Relaxed structures: Cu3Pd3In2SnSb

Biaxial strain was applied to Cu3Pd3In2SnSb in the (001) plane. Positive strain is tensile. Indices refer to the conventional cell of the ordered crystal (Pm). The atoms and the rest of the lattice relaxed, so that the only stress is the imposed one.

Cu3Pd3In2SnSb (Pm), +0.5% biaxial strain in the (001) plane, relaxed in r2SCAN (VASP):
{"group": "Pm", "cell": {"a": 5.443, "b": 4.395, "c": 7.532, "beta": 90.4}, "sites": [["Cu", "1a", 0.249, 0, 0.8332], ["Cu", "1a", 0.51, 0, 0.5011], ["Cu", "1b", 0.7512, 0.5, 0.3352], ["In", "1a", 0.0066, 0, 0.5022], ["In", "1b", 0.9889, 0.5, 0.9931], ["Pd", "1a", 0.7523, 0, 0.8247], ["Pd", "1b", 0.2406, 0.5, 0.3434], ["Pd", "1b", 0.4795, 0.5, 0.0002], ["Sb", "1a", 0.5167, 0, 0.1731], ["Sn", "1b", 0.5051, 0.5, 0.6605]]}

Cu3Pd3In2SnSb (Pm), +0.5% biaxial strain in the (001) plane, relaxed in PBEsol (VASP):
{"group": "Pm", "cell": {"a": 5.391, "b": 4.374, "c": 7.486, "beta": 90.4}, "sites": [["Cu", "1a", 0.2486, 0, 0.8336], ["Cu", "1a", 0.5088, 0, 0.5014], ["Cu", "1b", 0.7513, 0.5, 0.3352], ["In", "1a", 0.006, 0, 0.5018], ["In", "1b", 0.9896, 0.5, 0.9937], ["Pd", "1a", 0.7506, 0, 0.8254], ["Pd", "1b", 0.2429, 0.5, 0.3422], ["Pd", "1b", 0.4818, 0.5, 0.0001], ["Sb", "1a", 0.514, 0, 0.1728], ["Sn", "1b", 0.5065, 0.5, 0.6605]]}

Cu3Pd3In2SnSb (Pm), +1% biaxial strain in the (001) plane, relaxed in r2SCAN (VASP):
{"group": "Pm", "cell": {"a": 5.47, "b": 4.417, "c": 7.501, "beta": 90.44}, "sites": [["Cu", "1a", 0.2492, 0, 0.8335], ["Cu", "1a", 0.5086, 0, 0.5016], ["Cu", "1b", 0.7511, 0.5, 0.3346], ["In", "1a", 0.0061, 0, 0.502], ["In", "1b", 0.9893, 0.5, 0.9923], ["Pd", "1a", 0.7523, 0, 0.8255], ["Pd", "1b", 0.2396, 0.5, 0.344], ["Pd", "1b", 0.4794, 0.5, 0.0006], ["Sb", "1a", 0.5177, 0, 0.1724], ["Sn", "1b", 0.5069, 0.5, 0.6601]]}

Cu3Pd3In2SnSb (Pm), +1% biaxial strain in the (001) plane, relaxed in PBEsol (VASP):
{"group": "Pm", "cell": {"a": 5.418, "b": 4.396, "c": 7.454, "beta": 90.43}, "sites": [["Cu", "1a", 0.2492, 0, 0.8336], ["Cu", "1a", 0.5059, 0, 0.5025], ["Cu", "1b", 0.7511, 0.5, 0.3343], ["In", "1a", 0.0047, 0, 0.5011], ["In", "1b", 0.9907, 0.5, 0.9926], ["Pd", "1a", 0.7509, 0, 0.8263], ["Pd", "1b", 0.2419, 0.5, 0.3428], ["Pd", "1b", 0.4826, 0.5, 0.0008], ["Sb", "1a", 0.5138, 0, 0.1725], ["Sn", "1b", 0.5093, 0.5, 0.6601]]}

Cu3Pd3In2SnSb (Pm), +1.5% biaxial strain in the (001) plane, relaxed in r2SCAN (VASP):
{"group": "Pm", "cell": {"a": 5.497, "b": 4.439, "c": 7.469, "beta": 90.49}, "sites": [["Cu", "1a", 0.2497, 0, 0.8333], ["Cu", "1a", 0.5043, 0, 0.5027], ["Cu", "1b", 0.7511, 0.5, 0.3339], ["In", "1a", 0.0043, 0, 0.5014], ["In", "1b", 0.9905, 0.5, 0.9913], ["Pd", "1a", 0.7525, 0, 0.8264], ["Pd", "1b", 0.2385, 0.5, 0.3447], ["Pd", "1b", 0.4798, 0.5, 0.0013], ["Sb", "1a", 0.5191, 0, 0.1719], ["Sn", "1b", 0.5101, 0.5, 0.6597]]}

Cu3Pd3In2SnSb (Pm), +1.5% biaxial strain in the (001) plane, relaxed in PBEsol (VASP):
{"group": "Pm", "cell": {"a": 5.445, "b": 4.418, "c": 7.422, "beta": 90.47}, "sites": [["Cu", "1a", 0.2497, 0, 0.8336], ["Cu", "1a", 0.5027, 0, 0.5037], ["Cu", "1b", 0.751, 0.5, 0.3334], ["In", "1a", 0.0033, 0, 0.5006], ["In", "1b", 0.9917, 0.5, 0.9915], ["Pd", "1a", 0.7511, 0, 0.8271], ["Pd", "1b", 0.2411, 0.5, 0.3435], ["Pd", "1b", 0.4832, 0.5, 0.0015], ["Sb", "1a", 0.5139, 0, 0.1722], ["Sn", "1b", 0.5123, 0.5, 0.6597]]}

Cu3Pd3In2SnSb (Pm), +1.5% biaxial strain in the (001) plane, other dimensions held, relaxed in r2SCAN (VASP):
{"group": "Pm", "cell": {"a": 5.497, "b": 4.439, "c": 7.565, "beta": 90.39}, "sites": [["Cu", "1a", 0.2489, 0, 0.8341], ["Cu", "1a", 0.5123, 0, 0.5009], ["Cu", "1b", 0.7514, 0.5, 0.3348], ["In", "1a", 0.0081, 0, 0.5027], ["In", "1b", 0.9881, 0.5, 0.9922], ["Pd", "1a", 0.7515, 0, 0.8246], ["Pd", "1b", 0.2405, 0.5, 0.3445], ["Pd", "1b", 0.4782, 0.5, 0.0002], ["Sb", "1a", 0.5155, 0, 0.1722], ["Sn", "1b", 0.5055, 0.5, 0.6603]]}

Cu3Pd3In2SnSb (Pm), +1.5% biaxial strain in the (001) plane, other dimensions held, relaxed in PBEsol (VASP):
{"group": "Pm", "cell": {"a": 5.445, "b": 4.418, "c": 7.52, "beta": 90.38}, "sites": [["Cu", "1a", 0.2486, 0, 0.8349], ["Cu", "1a", 0.5098, 0, 0.5013], ["Cu", "1b", 0.7514, 0.5, 0.3343], ["In", "1a", 0.0069, 0, 0.5022], ["In", "1b", 0.9893, 0.5, 0.9929], ["Pd", "1a", 0.7496, 0, 0.8252], ["Pd", "1b", 0.2431, 0.5, 0.3432], ["Pd", "1b", 0.4812, 0.5, 0.0004], ["Sb", "1a", 0.5125, 0, 0.172], ["Sn", "1b", 0.5078, 0.5, 0.6603]]}
